Relaxed structures: SiO2

In SiO2, every Si atom was replaced by C, Ti, Ge or Sn. Each began in the structure of SiO2, and the atoms and the lattice relaxed within its symmetry.

CO2 (P63/mmc), unstable to distortion according to a learned potential, relaxed in LDA (SIESTA):
{"group": "P6_3/mmc", "cell": {"a": 4.462, "c": 7.274}, "sites": [["C", "4f", "1/3", "2/3", 0.0626], ["O", "2c", "1/3", "2/3", 0.25], ["O", "6g", 0, 0.5, 0]]}

GeO2 (P63/mmc), unstable to distortion according to a learned potential, relaxed in LDA (SIESTA):
{"group": "P6_3/mmc", "cell": {"a": 5.629, "c": 9.187}, "sites": [["Ge", "4f", "1/3", "2/3", 0.0624], ["O", "2c", "1/3", "2/3", 0.25], ["O", "6g", 0, 0.5, 0]]}

SnO2 (P63/mmc), unstable to distortion according to a learned potential, relaxed in LDA (VASP):
{"group": "P6_3/mmc", "cell": {"a": 6.22, "c": 10.153}, "sites": [["O", "2c", "1/3", "2/3", 0.25], ["O", "6g", 0, 0.5, 0], ["Sn", "4f", "1/3", "2/3", 0.0624]]}
